Relaxed structures: Mn2ZnC

Films of Mn2ZnC with (11-20) faces were cut to different thicknesses. Each has the bulk's composition, and bare surfaces. Indices refer to the conventional cell of the ordered crystal (R-3m). The in-plane lattice was held at the bulk's, and all atoms relaxed.

The (11-20) surface of Mn2ZnC (R-3m), 4.2 Å film, spin-polarized, relaxed in PBEsol:
12
Lattice="6.4522 0.0001 0 -1.2199 4.7035 0 0 0 15.8053" pbc="T T F"
C 3.226 0 6.46
Mn 1.84 1.209 6.581
Zn -0.61 2.352 6.618
Mn 3.392 3.495 6.581
Zn 0 0 7.903
Mn 4.017 1.035 7.903
C 2.616 2.352 7.903
Mn 1.216 3.669 7.903
Mn 1.84 1.209 9.224
Zn -0.61 2.352 9.187
Mn 3.392 3.495 9.224
C 3.226 0 9.345

The (11-20) surface of Mn2ZnC (R-3m), 4.2 Å film, spin-polarized, relaxed in r2SCAN (doubtful):
12
Lattice="6.6003 0.0089 0 -1.2415 4.7868 0 0 0 15.8053" pbc="T T F"
C 3.3 0.004 6.46
Mn 1.808 1.225 6.502
Mn 3.551 3.571 6.502
Zn -0.621 2.393 6.624
Zn 0 0 7.903
Mn 4.069 1.077 7.903
C 2.679 2.398 7.903
Mn 1.29 3.719 7.903
Zn -0.621 2.393 9.181
C 3.3 0.004 9.346
Mn 1.808 1.225 9.303
Mn 3.551 3.571 9.303

The (11-20) surface of Mn2ZnC (R-3m), 5.6 Å film, spin-polarized, relaxed in PBEsol:
16
Lattice="6.4522 0.0001 0 -1.2199 4.7035 0 0 0 17.208" pbc="T T F"
C 3.226 0 6.47
Mn 1.813 1.19 6.599
Mn 3.419 3.514 6.599
Zn -0.61 2.352 6.743
Zn 0 0 7.86
Mn 3.999 1.038 7.861
C 2.616 2.352 7.88
Mn 1.233 3.666 7.861
C 3.226 0 9.328
Mn 1.843 1.314 9.347
Zn -0.61 2.352 9.348
Mn 3.389 3.39 9.347
Zn 0 0 10.465
Mn 4.029 1.162 10.609
Mn 1.203 3.542 10.609
C 2.616 2.352 10.738

The (11-20) surface of Mn2ZnC (R-3m), 5.6 Å film, spin-polarized, relaxed in r2SCAN (doubtful):
16
Lattice="6.6003 0.0089 0 -1.2415 4.7868 0 0 0 17.208" pbc="T T F"
C 3.3 0.004 6.417
Mn 1.792 1.234 6.475
Mn 3.566 3.561 6.475
Zn -0.621 2.393 6.741
Zn 0 0 7.804
Mn 4.092 1.07 7.834
Mn 1.267 3.726 7.834
C 2.679 2.398 7.854
C 3.3 0.004 9.354
Mn 1.887 1.333 9.374
Zn -0.621 2.393 9.404
Mn 3.471 3.463 9.374
Zn 0 0 10.467
Mn 4.187 1.168 10.733
Mn 1.172 3.628 10.733
C 2.679 2.398 10.791

The (11-20) surface of Mn2ZnC (R-3m), 7.0 Å film, spin-polarized, relaxed in PBEsol:
20
Lattice="6.4522 0.0001 0 -1.2199 4.7035 0 0 0 18.6107" pbc="T T F"
C 3.226 0 6.462
Mn 1.798 1.183 6.587
Mn 3.434 3.52 6.587
Zn -0.61 2.352 6.721
Mn 4.013 1.036 7.848
Mn 1.219 3.668 7.848
C 2.616 2.352 7.858
Zn 0 0 7.952
C 3.226 0 9.305
Mn 1.846 1.32 9.305
Zn -0.61 2.352 9.305
Mn 3.386 3.384 9.305
Zn 0 0 10.659
Mn 4.013 1.036 10.763
C 2.616 2.352 10.753
Mn 1.219 3.668 10.763
Zn -0.61 2.352 11.89
Mn 1.798 1.183 12.024
Mn 3.434 3.52 12.024
C 3.226 0 12.149

The (11-20) surface of Mn2ZnC (R-3m), 7.0 Å film, spin-polarized, relaxed in r2SCAN (doubtful):
20
Lattice="6.6003 0.0089 0 -1.2415 4.7868 0 0 0 18.6107" pbc="T T F"
C 3.3 0.004 6.416
Mn 1.776 1.217 6.476
Mn 3.583 3.579 6.476
Zn -0.621 2.393 6.693
Mn 4.091 1.069 7.817
C 2.679 2.398 7.8
Mn 1.268 3.727 7.817
Zn 0 0 7.913
C 3.3 0.004 9.305
Mn 1.856 1.33 9.305
Zn -0.621 2.393 9.305
Mn 3.503 3.465 9.305
Zn 0 0 10.698
Mn 4.091 1.069 10.794
C 2.679 2.398 10.811
Mn 1.268 3.727 10.794
Zn -0.621 2.393 11.918
Mn 1.776 1.217 12.135
Mn 3.583 3.579 12.135
C 3.3 0.004 12.194

The (11-20) surface of Mn2ZnC (R-3m), 8.4 Å film, spin-polarized, relaxed in PBEsol:
24
Lattice="6.4522 0.0001 0 -1.2199 4.7035 0 0 0 20.0134" pbc="T T F"
C 3.226 0 6.461
Mn 1.796 1.177 6.599
Mn 3.437 3.527 6.599
Zn -0.61 2.352 6.761
Mn 4.012 1.041 7.842
Mn 1.22 3.663 7.842
C 2.616 2.352 7.859
Zn 0 0 7.954
C 3.226 0 9.289
Mn 1.83 1.318 9.309
Mn 3.403 3.385 9.309
Zn -0.61 2.352 9.375
Zn 0 0 10.639
Mn 4.013 1.034 10.705
C 2.616 2.352 10.724
Mn 1.22 3.67 10.705
Zn -0.61 2.352 12.059
C 3.226 0 12.154
Mn 1.83 1.311 12.171
Mn 3.402 3.393 12.171
Zn 0 0 13.253
Mn 4.047 1.175 13.415
Mn 1.186 3.528 13.415
C 2.616 2.352 13.553

The (11-20) surface of Mn2ZnC (R-3m), 8.4 Å film, spin-polarized, relaxed in r2SCAN (doubtful):
24
Lattice="6.6003 0.0089 0 -1.2415 4.7868 0 0 0 20.0134" pbc="T T F"
C 3.3 0.004 6.383
Mn 1.778 1.211 6.448
Mn 3.581 3.585 6.448
Zn -0.621 2.393 6.717
Mn 4.086 1.072 7.805
C 2.679 2.398 7.777
Mn 1.272 3.724 7.805
Zn 0 0 7.89
C 3.3 0.004 9.27
Mn 1.846 1.34 9.283
Mn 3.513 3.456 9.283
Zn -0.621 2.393 9.381
Zn 0 0 10.632
Mn 4.134 1.062 10.731
C 2.679 2.398 10.743
Mn 1.225 3.733 10.731
Zn -0.621 2.393 12.123
C 3.3 0.004 12.237
Mn 1.893 1.33 12.209
Mn 3.466 3.466 12.209
Zn 0 0 13.296
Mn 4.202 1.192 13.565
C 2.679 2.398 13.63
Mn 1.157 3.604 13.565
